Relaxed structures: Au

Films of Au with (0001) faces were cut to different thicknesses. Each has the bulk's composition, and bare surfaces. The in-plane lattice was held at the bulk's, and all atoms relaxed.

The (0001) surface of Au (P63/mmc), 9.6 Å film, relaxed in PBEsol (ABINIT):
4
Lattice="2.8652 0 0 -1.4326 2.4813 0 0 0 20.2025" pbc="T T F"
Au 0 1.654 6.497
Au 1.433 0.827 8.914
Au 0 1.654 11.289
Au 1.433 0.827 13.705
